Relaxed structures: LaYSc2O6

Films of LaYSc2O6 with (010) faces were cut to different thicknesses. Each has the bulk's composition, and bare surfaces. Indices refer to the conventional cell of the ordered crystal (Cm). The in-plane lattice was held at the bulk's, and all atoms relaxed.

The (010) surface of LaYSc2O6 (Cm), 3.4 Å film, relaxed in LDA (Quantum ESPRESSO):
20
Lattice="11.6795 0.017 0 -0.0917 6.3274 0 0 0 14.7108" pbc="T T F"
O 9.137 1.045 5.956
O 0.451 2.684 6.349
O 7.846 5.093 6.313
Sc 9.755 5.537 6.292
O 2.249 5.519 6.524
Sc 1.512 1.038 6.779
La 6.898 1.105 6.849
O 4.366 1.07 7.034
O 11.458 0.207 7.261
Y 4.313 5.261 7.347
Y 10.199 2.105 7.364
O 5.572 3.362 7.45
O 10.16 4.242 7.676
Sc 7.306 4.21 7.932
La 1.013 4.26 7.862
O 8.134 2.364 8.187
O 2.052 1.92 8.398
Sc 3.962 2.364 8.419
O 6.244 5.857 8.362
O 3.251 4.2 8.755

The (010) surface of LaYSc2O6 (Cm), 5.1 Å film, relaxed in LDA (Quantum ESPRESSO):
30
Lattice="11.6795 0.017 0 -0.0917 6.3274 0 0 0 16.4216" pbc="T T F"
O 7.817 4.978 6.239
O 1.941 5.714 6.205
La 7.137 1.024 6.439
O 9.539 0.765 6.505
Sc 9.631 5.21 6.459
Y 4.044 5.269 6.451
O 4.747 0.919 6.645
O 0.104 2.75 6.699
Sc 1.29 1.158 6.752
O 5.483 3.552 6.879
O 0.235 0.337 8.211
O 2.374 1.932 8.211
Y 10.185 2.045 8.211
O 7.872 2.322 8.211
Sc 4.406 2.379 8.211
Sc 6.912 4.198 8.211
La 1.044 4.329 8.211
O 3.357 4.372 8.211
O 9.94 4.39 8.211
O 6.505 6.16 8.211
O 5.483 3.552 9.543
Sc 1.29 1.158 9.669
O 0.104 2.75 9.722
O 4.747 0.919 9.777
O 9.539 0.765 9.917
La 7.137 1.024 9.983
Sc 9.631 5.21 9.963
Y 4.044 5.269 9.971
O 7.817 4.978 10.182
O 1.941 5.714 10.217

The (010) surface of LaYSc2O6 (Cm), 6.8 Å film, relaxed in LDA (Quantum ESPRESSO):
40
Lattice="11.6795 0.017 0 -0.0917 6.3274 0 0 0 18.1324" pbc="T T F"
O 9.4 0.944 6.3
O 2.137 5.554 6.387
La 6.928 1.211 6.501
O 7.682 5.187 6.45
Sc 9.544 5.411 6.455
O 4.578 1.038 6.623
O 0.244 2.571 6.6
Y 4.282 5.241 6.767
Sc 1.368 0.987 6.891
O 5.591 3.4 6.983
Y 10.177 2.134 7.959
La 1.189 4.176 8.007
O 10.122 4.417 8.031
O 7.869 2.375 8.089
O 0.101 0.248 8.228
Sc 7.003 4.234 8.175
O 2.313 1.878 8.314
Sc 4.299 2.28 8.253
O 3.535 4.163 8.421
O 5.835 5.98 8.355
O 9.42 1.007 9.712
O 0.041 2.808 9.777
O 8.107 5.05 9.819
O 5.895 3.42 9.904
Sc 10.093 5.453 9.88
Sc 1.21 1.062 9.957
O 1.983 5.53 10.044
La 7.075 1.02 10.125
O 4.329 1.245 10.102
Y 4.292 5.289 10.173
O 11.476 0.244 11.15
Sc 7.162 4.159 11.241
Y 10.168 2.086 11.366
O 10.372 4.21 11.509
O 6.038 5.743 11.533
La 1.042 4.366 11.632
O 1.888 2.015 11.682
Sc 3.75 2.239 11.678
O 8.023 2.399 11.746
O 3.514 4.099 11.832
